Computed properties of Zr4AsS5 (C2/m)

Zr4AsS5 was derived from Zr4AsSe5 (C2/m) by replacing Se by S.

How was it computed?
We optimised the atoms and lattice with plane-wave r2SCAN in our DFT code, keeping the symmetry. We then ran the hybrid HSE06 (our DFT code) on the result. For comparison we relaxed it with PBEsol (our DFT code) and the machine-learned potential SevenNet-0.

Computing times, on virtual CPUs of a shared AMD EPYC server
Method | k-points | One run
r2SCAN (our DFT code) | 8×4×8 | 86 s on 1 CPU
r2SCAN (VASP) | 8×4×8 | not given
PBEsol (our DFT code) | 8×4×8 | 55 s on 1 CPU
TM (VASP) | 8×4×8 | not given
r2SCAN+D3(BJ)-ATM (our DFT code) | 8×4×8 | 60 s on 2 CPUs
HSE06 (our DFT code) | 8×4×8 | 49 s on 8 CPUs
HSE12s (our DFT code) | 8×4×8 | 51 s on 8 CPUs
SevenNet-0 | n/a | under 1 s on 1 CPU
One run is the wall time to compute the 10-atom cell from scratch, at fixed geometry with those k-points, plus any analysis of its bands, orbitals and charges, which differs between methods.

The formation energy's elemental references include the S8 molecule. HSE06 tends to make a metal's bands too wide and its moments too large, so a GGA is often nearer to measurement. The density of states is a broadened average over interpolated bands, and can be 20% or more from the value at the Fermi level itself.

What does the calculation predict?
Formation energy (eV/atom): r2SCAN gives −1.711, PBEsol gives −1.542, SevenNet-0 gives −1.456
Volume per atom (Å³): r2SCAN gives 21.71, PBEsol gives 20.90, SevenNet-0 gives 22.03
Bulk modulus (GPa): SevenNet-0 gives 53
Density of states within 0.4 eV of E_F (states/eV per atom): r2SCAN gives 0.42, HSE06 gives 0.34, PBEsol gives 0.41

It has no band gap in r2SCAN, and the states at the Fermi level are mainly Zr d. It has none in HSE06 or HSE12s either. The tight-binding model GFN1-xTB has no result, as it relaxes the crystal to another structure.

What is known of its stability?
At 0 K, SevenNet-0 finds no imaginary vibration in a supercell of 20 atoms.

Where are the atoms?
The crystal is monoclinic (C2/m). Its primitive cell in POSCAR format:
Zr4AsS5
1.0
-3.7125 0 0
0 -1.559 7.2992
1.8562 8.019 -0.0317
As S Zr
1 5 4
Direct
0 0 0
0 0.5 0
0.3332 0.1693 0.6664
0.6668 0.8307 0.3336
0.3349 0.678 0.6698
0.6651 0.322 0.3302
0.1706 0.0864 0.3411
0.8294 0.9136 0.6589
0.4978 0.7369 0.9957
0.5022 0.2631 0.0043